Relaxed structures: GaBP2

In GaBP2, every Ga atom was replaced by Al or In. Each began in the structure of GaBP2, and the atoms and the lattice relaxed within its symmetry.

GaBP2 (R3m), relaxed in PBEsol (VASP):
{"group": "R3m", "cell": {"a": 3.509, "c": 17.583}, "sites": [["B", "3a", 0, 0, 0.0016], ["Ga", "3a", 0, 0, 0.5015], ["P", "3a", 0, 0, 0.1128], ["P", "3a", 0, 0, 0.6341]]}

AlBP2 (R3m), relaxed in LDA (CP2K):
{"group": "R3m", "cell": {"a": 3.483, "c": 17.694}, "sites": [["Al", "3a", 0, 0, 0.4984], ["B", "3a", 0, 0, 0.9982], ["P", "3a", 0, 0, 0.3656], ["P", "3a", 0, 0, 0.8878]]}

InBP2 (R3m), relaxed in PBE (ABINIT):
{"group": "R3m", "cell": {"a": 3.682, "c": 18.966}, "sites": [["B", "3a", 0, 0, 0.003], ["In", "3a", 0, 0, 0.5036], ["P", "3a", 0, 0, 0.1054], ["P", "3a", 0, 0, 0.638]]}

AlBP2 (R3m), held on the lattice of GaBP2, relaxed in PBEsol (VASP):
{"group": "R3m", "cell": {"a": 3.509, "c": 17.582}, "sites": [["Al", "3a", 0, 0, 0.4982], ["B", "3a", 0, 0, 0.9987], ["P", "3a", 0, 0, 0.3653], ["P", "3a", 0, 0, 0.8878]]}

AlBP2 (R3m), held on the lattice of GaBP2, relaxed in PBE (ABINIT):
{"group": "R3m", "cell": {"a": 3.547, "c": 17.759}, "sites": [["Al", "3a", 0, 0, 0.5013], ["B", "3a", 0, 0, 0.0018], ["P", "3a", 0, 0, 0.1125], ["P", "3a", 0, 0, 0.6344]]}

AlBP2 (R3m), held on the lattice of GaBP2, relaxed in LDA (CP2K):
{"group": "R3m", "cell": {"a": 3.49, "c": 17.469}, "sites": [["Al", "3a", 0, 0, 0.4986], ["B", "3a", 0, 0, 0.9985], ["P", "3a", 0, 0, 0.3655], ["P", "3a", 0, 0, 0.8874]]}
